Relaxed structures: Ta7Mo

One point defect at a time was put into Ta7Mo: Ta-on-Mo antisite; Mo-on-Ta antisite (site 2 of 4). The perfect cell has 32 atoms. Its lattice was held, and the atoms relaxed.

Ta7Mo (P2/m), relaxed in r2SCAN:
{"group": "P2/m", "cell": {"a": 2.87, "b": 9.242, "c": 5.427, "beta": 100.06}, "sites": [["Mo", "1h", 0.5, 0.5, 0.5], ["Ta", "1a", 0, 0, 0], ["Ta", "1b", 0, 0.5, 0], ["Ta", "1g", 0.5, 0, 0.5], ["Ta", "4o", 0.2665, 0.2548, 0.7471]]}

Ta7Mo (P2/m), relaxed in PBEsol:
{"group": "P2/m", "cell": {"a": 2.842, "b": 9.193, "c": 5.387, "beta": 100.04}, "sites": [["Mo", "1h", 0.5, 0.5, 0.5], ["Ta", "1a", 0, 0, 0], ["Ta", "1b", 0, 0.5, 0], ["Ta", "1g", 0.5, 0, 0.5], ["Ta", "4o", 0.2626, 0.2543, 0.7475]]}

A neutral Ta-on-Mo antisite in Ta7Mo (P2/m), 32-atom cell, relaxed in r2SCAN:
{"group": "P2/m", "cell": {"a": 7.177, "b": 9.242, "c": 8.56, "beta": 93.25}, "sites": [["Mo", "1b", 0, 0.5, 0], ["Mo", "2n", 0.2511, 0.5, 0.7513], ["Ta", "1a", 0, 0, 0], ["Ta", "1g", 0.5, 0, 0.5], ["Ta", "1h", 0.5, 0.5, 0.5], ["Ta", "2m", 0.1252, 0, 0.3759], ["Ta", "2m", 0.2504, 0, 0.7495], ["Ta", "2m", 0.3739, 0, 0.1236], ["Ta", "2n", 0.1181, 0.5, 0.372], ["Ta", "2n", 0.3769, 0.5, 0.1281], ["Ta", "4o", 0.0634, 0.2537, 0.1818], ["Ta", "4o", 0.1877, 0.2567, 0.5673], ["Ta", "4o", 0.3156, 0.2545, 0.9328], ["Ta", "4o", 0.4325, 0.2492, 0.3141]]}

A neutral Ta-on-Mo antisite in Ta7Mo (P2/m), 32-atom cell, relaxed in PBEsol:
{"group": "P2/m", "cell": {"a": 7.117, "b": 9.193, "c": 8.486, "beta": 93.12}, "sites": [["Mo", "1b", 0, 0.5, 0], ["Mo", "2n", 0.2509, 0.5, 0.7515], ["Ta", "1a", 0, 0, 0], ["Ta", "1g", 0.5, 0, 0.5], ["Ta", "1h", 0.5, 0.5, 0.5], ["Ta", "2m", 0.1245, 0, 0.3757], ["Ta", "2m", 0.2505, 0, 0.7497], ["Ta", "2m", 0.3737, 0, 0.1241], ["Ta", "2n", 0.1188, 0.5, 0.3723], ["Ta", "2n", 0.376, 0.5, 0.1273], ["Ta", "4o", 0.0628, 0.2533, 0.1831], ["Ta", "4o", 0.1878, 0.2556, 0.5663], ["Ta", "4o", 0.3146, 0.254, 0.9338], ["Ta", "4o", 0.4335, 0.2495, 0.3136]]}

A neutral Mo-on-Ta antisite (site 2 of 4) in Ta7Mo (P2/m), 32-atom cell, relaxed in r2SCAN:
{"group": "P2/m", "cell": {"a": 7.177, "b": 9.242, "c": 8.56, "beta": 93.25}, "sites": [["Mo", "1b", 0, 0.5, 0], ["Mo", "2n", 0.1264, 0.5, 0.3763], ["Mo", "2n", 0.3738, 0.5, 0.1235], ["Ta", "1a", 0, 0, 0], ["Ta", "1g", 0.5, 0, 0.5], ["Ta", "1h", 0.5, 0.5, 0.5], ["Ta", "2m", 0.1238, 0, 0.3741], ["Ta", "2m", 0.2504, 0, 0.7492], ["Ta", "2m", 0.3748, 0, 0.1259], ["Ta", "2n", 0.2468, 0.5, 0.7542], ["Ta", "4o", 0.0595, 0.2594, 0.1886], ["Ta", "4o", 0.1895, 0.2556, 0.5574], ["Ta", "4o", 0.3124, 0.2528, 0.9424], ["Ta", "4o", 0.4398, 0.2557, 0.3071]]}

A neutral Mo-on-Ta antisite (site 2 of 4) in Ta7Mo (P2/m), 32-atom cell, relaxed in PBEsol:
{"group": "P2/m", "cell": {"a": 7.117, "b": 9.193, "c": 8.486, "beta": 93.12}, "sites": [["Mo", "1b", 0, 0.5, 0], ["Mo", "2n", 0.1263, 0.5, 0.376], ["Mo", "2n", 0.3738, 0.5, 0.1237], ["Ta", "1a", 0, 0, 0], ["Ta", "1g", 0.5, 0, 0.5], ["Ta", "1h", 0.5, 0.5, 0.5], ["Ta", "2m", 0.1239, 0, 0.3741], ["Ta", "2m", 0.2501, 0, 0.7494], ["Ta", "2m", 0.3746, 0, 0.1259], ["Ta", "2n", 0.2467, 0.5, 0.7541], ["Ta", "4o", 0.0605, 0.2584, 0.1882], ["Ta", "4o", 0.1888, 0.255, 0.5583], ["Ta", "4o", 0.3125, 0.2527, 0.9415], ["Ta", "4o", 0.4395, 0.2551, 0.3082]]}
